Relaxed structures: BiOBr

In BiOBr, a fraction x of the Br atoms was replaced by Cl. Every composition used one cell of 12 atoms with 4 of these sites, and the atoms and the lattice relaxed.

BiOBr (P4/nmm), relaxed in vdW-DF-cx (SIESTA):
{"group": "P4/nmm", "origin": 2, "cell": {"a": 3.964, "c": 7.811}, "sites": [["Bi", "2c", 0.25, 0.25, 0.8376], ["Br", "2c", 0.25, 0.25, 0.353], ["O", "2a", 0.25, 0.75, 0]]}

Bi2O2BrCl (Imma), relaxed in PBE+D3(BJ) (VASP):
{"group": "Imma", "cell": {"a": 5.54, "b": 5.548, "c": 15.518}, "sites": [["Bi", "4e", 0, 0.25, 0.332], ["Bi", "4e", 0, 0.25, 0.8315], ["Br", "4e", 0, 0.25, 0.0706], ["Cl", "4e", 0, 0.25, 0.5809], ["O", "8g", 0.25, 0.0008, 0.25]]}

Bi2O2BrCl (Imma), relaxed in vdW-DF-cx (SIESTA):
{"group": "Imma", "cell": {"a": 5.576, "b": 5.584, "c": 15.052}, "sites": [["Bi", "4e", 0, 0.25, 0.1649], ["Bi", "4e", 0, 0.25, 0.6659], ["Br", "4e", 0, 0.25, 0.4316], ["Cl", "4e", 0, 0.25, 0.9216], ["O", "8g", 0.25, 0.0011, 0.25]]}

BiOCl (P4/nmm), relaxed in vdW-DF-cx (SIESTA):
{"group": "P4/nmm", "origin": 2, "cell": {"a": 3.93, "c": 7.156}, "sites": [["Bi", "2c", 0.25, 0.25, 0.8215], ["Cl", "2c", 0.25, 0.25, 0.3573], ["O", "2a", 0.25, 0.75, 0]]}
